Relaxed structures: TaNbRu2Co2

A uniaxial stress strained TaNbRu2Co2 along [010]. Positive strain is tensile. Indices refer to the conventional cell of the ordered crystal (Imm2). On the cubic axes of the simpler crystal in which Co and Ru aren't told apart, [010] is of the type <110>. The atoms and the rest of the lattice relaxed, so that the only stress is the imposed one.

TaNbRu2Co2 (Imm2), -0.5% uniaxial strain along [010], relaxed in r2SCAN (VASP):
{"group": "Imm2", "cell": {"a": 4.815, "b": 4.982, "c": 6.944}, "sites": [["Co", "4c", 0.2497, 0.5, 0.126], ["Nb", "2b", 0, 0.5, 0.7534], ["Ru", "4d", 0, 0.2499, 0.3752], ["Ta", "2a", 0, 0, 0.9942]]}

TaNbRu2Co2 (Imm2), -0.5% uniaxial strain along [010], relaxed in PBEsol (GPAW):
{"group": "Imm2", "cell": {"a": 4.796, "b": 4.956, "c": 6.91}, "sites": [["Co", "4c", 0.2497, 0.5, 0.1258], ["Nb", "2b", 0, 0.5, 0.7531], ["Ru", "4d", 0, 0.2499, 0.3751], ["Ta", "2a", 0, 0, 0.9951]]}

TaNbRu2Co2 (Imm2), -1% uniaxial strain along [010], relaxed in r2SCAN (VASP):
{"group": "Imm2", "cell": {"a": 4.821, "b": 4.957, "c": 6.96}, "sites": [["Co", "4c", 0.2496, 0.5, 0.1259], ["Nb", "2b", 0, 0.5, 0.7531], ["Ru", "4d", 0, 0.2499, 0.3752], ["Ta", "2a", 0, 0, 0.9947]]}

TaNbRu2Co2 (Imm2), -1% uniaxial strain along [010], relaxed in PBEsol (GPAW):
{"group": "Imm2", "cell": {"a": 4.801, "b": 4.931, "c": 6.926}, "sites": [["Co", "4c", 0.2497, 0.5, 0.1257], ["Nb", "2b", 0, 0.5, 0.7528], ["Ru", "4d", 0, 0.25, 0.3751], ["Ta", "2a", 0, 0, 0.9956]]}

TaNbRu2Co2 (Imm2), -1.5% uniaxial strain along [010], relaxed in r2SCAN (VASP):
{"group": "Imm2", "cell": {"a": 4.828, "b": 4.932, "c": 6.976}, "sites": [["Co", "4c", 0.2495, 0.5, 0.1258], ["Nb", "2b", 0, 0.5, 0.7527], ["Ru", "4d", 0, 0.25, 0.3752], ["Ta", "2a", 0, 0, 0.9952]]}

TaNbRu2Co2 (Imm2), -1.5% uniaxial strain along [010], relaxed in PBEsol (GPAW):
{"group": "Imm2", "cell": {"a": 4.807, "b": 4.907, "c": 6.943}, "sites": [["Co", "4c", 0.2496, 0.5, 0.1256], ["Nb", "2b", 0, 0.5, 0.7524], ["Ru", "4d", 0, 0.25, 0.3751], ["Ta", "2a", 0, 0, 0.996]]}

TaNbRu2Co2 (Imm2), -1.5% uniaxial strain along [010], other dimensions held, relaxed in r2SCAN (VASP):
{"group": "Imm2", "cell": {"a": 4.809, "b": 4.932, "c": 6.929}, "sites": [["Co", "4c", 0.2496, 0.5, 0.1258], ["Nb", "2b", 0, 0.5, 0.753], ["Ru", "4d", 0, 0.25, 0.3752], ["Ta", "2a", 0, 0, 0.995]]}

TaNbRu2Co2 (Imm2), -1.5% uniaxial strain along [010], other dimensions held, relaxed in PBEsol (GPAW):
{"group": "Imm2", "cell": {"a": 4.791, "b": 4.907, "c": 6.894}, "sites": [["Co", "4c", 0.2496, 0.5, 0.1256], ["Nb", "2b", 0, 0.5, 0.7528], ["Ru", "4d", 0, 0.25, 0.3751], ["Ta", "2a", 0, 0, 0.9957]]}
